Relaxed structures: In6P5As

In In6P5As, one In atom in 12 (next to 1 As and 3 P) was replaced by Mg, Zn or Ga. All runs used one cell of 24 atoms, in which the atoms and the lattice relaxed.

In6P5As (C222), relaxed in r2SCAN+D3(BJ)-ATM:
{"group": "C222", "cell": {"a": 5.921, "b": 17.732, "c": 5.921}, "sites": [["As", "2a", 0, 0, 0], ["In", "4k", 0.25, 0.25, 0.2475], ["In", "8l", 0.2459, 0.4149, 0.7448], ["P", "2c", 0, 0.5, 0.5], ["P", "4g", 0, 0.3329, 0], ["P", "4h", 0, 0.1681, 0.5]]}

Mg substituting for In (next to 1 As and 3 P) in In6P5As (C222), 1 in 12, relaxed in r2SCAN:
24
Lattice="5.9108 -0.0193 5.922 -5.9183 0.014 5.9295 2.9823 -8.929 0.0022" pbc="T T T"
In 1.5 -4.441 1.514
As 2.993 -8.927 2.981
P 0.012 -5.941 2.956
P 2.989 -2.977 2.959
In 4.428 -4.467 4.423
In -1.444 -4.445 4.44
In 1.45 -7.411 4.482
In 1.51 -1.576 4.475
P 2.981 -5.95 5.938
P -2.951 -5.9 5.936
P -0.001 -2.992 5.949
P 5.926 -3.007 5.923
P 2.953 -0.014 5.922
P 0.035 -8.918 5.952
Mg -1.525 -1.542 7.345
In -1.432 -7.398 7.357
In 4.462 -7.449 7.398
In 1.482 -4.462 7.4
In 4.414 -1.532 7.376
P 0.013 -5.94 8.9
P 2.957 -2.989 8.901
As -0.05 -0.039 8.861
In 1.492 -7.42 10.387
In 1.498 -1.477 10.395

Mg substituting for In (next to 1 As and 3 P) in In6P5As (C222), 1 in 12, relaxed in PBE:
24
Lattice="5.964 -0.0188 5.9763 -5.9727 0.0152 5.985 3.0098 -9.0076 0.0006" pbc="T T T"
In 1.514 -4.481 1.529
As 3.022 -9.005 3.009
P 0.011 -5.993 2.983
P 3.017 -3.001 2.984
In 1.462 -7.472 4.524
In -1.455 -4.483 4.48
In 4.47 -4.504 4.462
In 1.527 -1.594 4.519
P 0.038 -8.996 6.009
P 3.007 -5.999 5.992
P -2.977 -5.95 5.991
P -0.004 -3.016 6.007
P 5.981 -3.033 5.977
P 2.978 -0.013 5.977
In -1.442 -7.459 7.423
Mg -1.546 -1.563 7.406
In 4.453 -1.546 7.442
In 4.502 -7.512 7.464
In 1.496 -4.499 7.469
As -0.06 -0.045 8.936
P 0.013 -5.99 8.983
P 2.983 -3.013 8.984
In 1.505 -7.483 10.484
In 1.512 -1.486 10.492

Mg substituting for In (next to 1 As and 3 P) in In6P5As (C222), 1 in 12, relaxed in r2SCAN+D3(BJ)-ATM:
24
Lattice="5.8875 -0.0203 5.8998 -5.8945 0.0137 5.9068 2.971 -8.8976 0.0032" pbc="T T T"
In 1.494 -4.425 1.509
P 0.012 -5.921 2.945
P 2.978 -2.966 2.947
As 2.983 -8.896 2.972
In 4.412 -4.451 4.406
In -1.438 -4.43 4.423
In 1.445 -7.383 4.466
In 1.505 -1.571 4.458
P 0.037 -8.887 5.931
P -2.938 -5.88 5.914
P 2.97 -5.929 5.916
P -0.002 -2.982 5.928
P 5.904 -2.997 5.901
P 2.942 -0.015 5.9
In -1.425 -7.372 7.331
Mg -1.52 -1.538 7.315
In 4.397 -1.527 7.348
In 4.443 -7.425 7.37
In 1.477 -4.447 7.374
As -0.053 -0.044 8.825
P 0.015 -5.92 8.868
P 2.946 -2.979 8.869
In 1.487 -7.396 10.349
In 1.493 -1.472 10.355

Zn substituting for In (next to 1 As and 3 P) in In6P5As (C222), 1 in 12, relaxed in r2SCAN:
24
Lattice="5.8855 -0.0166 5.895 -5.8826 0.0076 5.8921 2.9602 -8.8764 0.0074" pbc="T T T"
In 1.514 -4.429 1.509
P 3.022 -2.89 2.879
As 2.97 -8.876 2.967
P 0.014 -5.908 2.971
In -1.439 -4.401 4.442
In 4.404 -4.414 4.375
In 1.502 -1.557 4.45
In 1.441 -7.392 4.492
P 5.898 -8.879 5.903
P -2.915 -5.908 5.895
P 2.951 -5.879 5.899
P 5.904 -3 5.899
P -0.062 -2.893 5.972
P -2.862 -0.083 5.972
In -1.393 -7.394 7.319
Zn -1.519 -1.541 7.307
In 4.394 -1.523 7.337
In 4.415 -7.386 7.366
In 1.446 -4.404 7.363
P 0.018 -5.912 8.848
As -0.081 -0.108 8.753
P 2.948 -2.974 8.856
In 1.491 -7.403 10.31
In 1.5 -1.475 10.343

Zn substituting for In (next to 1 As and 3 P) in In6P5As (C222), 1 in 12, relaxed in PBE:
24
Lattice="5.9395 -0.0138 5.9488 -5.9388 0.0094 5.9481 2.9871 -8.9588 0.0035" pbc="T T T"
In 1.527 -4.469 1.522
P 3.048 -2.916 2.905
As 2.996 -8.957 2.991
P 0.012 -5.961 2.996
In 4.445 -4.453 4.414
In 1.452 -7.454 4.532
In -1.453 -4.441 4.48
In 1.518 -1.572 4.493
P -2.945 -5.957 5.948
P 5.95 -8.959 5.953
P 2.977 -5.93 5.952
P 5.958 -3.025 5.951
P -0.065 -2.92 6.026
P -2.89 -0.079 6.029
In -1.406 -7.455 7.382
In 4.457 -7.451 7.431
In 1.46 -4.443 7.43
Zn -1.539 -1.561 7.369
In 4.432 -1.536 7.402
As -0.088 -0.108 8.833
P 0.016 -5.962 8.929
P 2.972 -2.997 8.937
In 1.503 -7.466 10.406
In 1.514 -1.485 10.441

Zn substituting for In (next to 1 As and 3 P) in In6P5As (C222), 1 in 12, relaxed in r2SCAN+D3(BJ)-ATM:
24
Lattice="5.8617 -0.0172 5.8722 -5.8595 0.0075 5.87 2.9488 -8.8452 0.0078" pbc="T T T"
In 1.508 -4.414 1.504
P 3.01 -2.879 2.867
As 2.959 -8.844 2.957
P 0.014 -5.888 2.961
In -1.433 -4.385 4.426
In 4.386 -4.398 4.358
In 1.496 -1.553 4.433
In 1.435 -7.366 4.476
P 5.874 -8.848 5.881
P -2.904 -5.888 5.872
P 2.939 -5.857 5.877
P 5.881 -2.99 5.877
P -0.063 -2.882 5.95
P -2.849 -0.084 5.951
In -1.386 -7.368 7.291
In 4.396 -7.361 7.339
In 1.44 -4.389 7.335
Zn -1.514 -1.537 7.279
In 4.376 -1.518 7.308
As -0.083 -0.11 8.718
P 0.018 -5.892 8.815
P 2.936 -2.963 8.823
In 1.485 -7.379 10.271
In 1.493 -1.47 10.304

Ga substituting for In (next to 1 As and 3 P) in In6P5As (C222), 1 in 12, relaxed in r2SCAN:
24
Lattice="5.9075 0.0038 5.9075 -5.9042 0 5.9042 2.95 -8.84 -0.002" pbc="T T T"
In 1.509 -4.433 1.491
As 2.945 -8.837 2.949
P 3.016 -2.871 2.872
P 0.001 -5.885 2.982
In -1.475 -4.395 4.444
In 4.429 -4.386 4.382
In 1.451 -7.358 4.493
In 1.5 -1.498 4.457
P 5.896 -8.825 5.911
P -2.934 -5.914 5.891
P 2.935 -5.822 5.893
P 5.913 -2.979 5.911
P -0.076 -2.876 5.973
P -2.876 -0.094 5.976
In -1.417 -7.371 7.349
Ga -1.503 -1.507 7.349
In 4.422 -7.316 7.357
In 1.443 -4.38 7.395
In 4.404 -1.503 7.35
As -0.061 -0.081 8.781
P 0.002 -5.886 8.854
P 2.954 -2.952 8.86
In 1.459 -7.364 10.334
In 1.505 -1.5 10.368

Ga substituting for In (next to 1 As and 3 P) in In6P5As (C222), 1 in 12, relaxed in PBE:
24
Lattice="5.9644 0.0042 5.9644 -5.9609 -0.0002 5.961 2.978 -8.9211 -0.0022" pbc="T T T"
In 1.522 -4.472 1.506
P 3.043 -2.9 2.903
As 2.973 -8.918 2.977
P 0.001 -5.938 3.009
In 4.471 -4.427 4.424
In 1.464 -7.421 4.537
In -1.49 -4.437 4.485
In 1.515 -1.511 4.502
P -2.963 -5.964 5.949
P 5.953 -8.906 5.968
P 2.964 -5.875 5.95
P 5.969 -3.007 5.968
P -0.075 -2.907 6.028
P -2.905 -0.092 6.031
In -1.43 -7.435 7.418
In 4.467 -7.382 7.426
Ga -1.519 -1.523 7.417
In 4.445 -1.519 7.419
In 1.458 -4.422 7.467
P 0.002 -5.939 8.939
P 2.983 -2.98 8.945
As -0.06 -0.08 8.868
In 1.471 -7.429 10.437
In 1.521 -1.517 10.47

Ga substituting for In (next to 1 As and 3 P) in In6P5As (C222), 1 in 12, relaxed in r2SCAN+D3(BJ)-ATM:
24
Lattice="5.8856 0.0038 5.8857 -5.8821 0 5.8822 2.9391 -8.8071 -0.002" pbc="T T T"
In 1.504 -4.417 1.486
As 2.934 -8.804 2.938
P 3.005 -2.859 2.861
P 0.001 -5.863 2.971
In -1.469 -4.378 4.428
In 4.412 -4.369 4.365
In 1.495 -1.494 4.441
In 1.445 -7.331 4.477
P 5.873 -8.792 5.89
P -2.922 -5.892 5.869
P 2.924 -5.799 5.87
P 5.892 -2.969 5.89
P -0.076 -2.865 5.951
P -2.864 -0.094 5.954
In -1.411 -7.344 7.321
In 4.405 -7.287 7.329
Ga -1.497 -1.501 7.321
In 4.388 -1.498 7.322
In 1.437 -4.363 7.368
As -0.061 -0.081 8.747
P 0.002 -5.864 8.821
P 2.943 -2.941 8.828
In 1.454 -7.337 10.296
In 1.499 -1.493 10.33
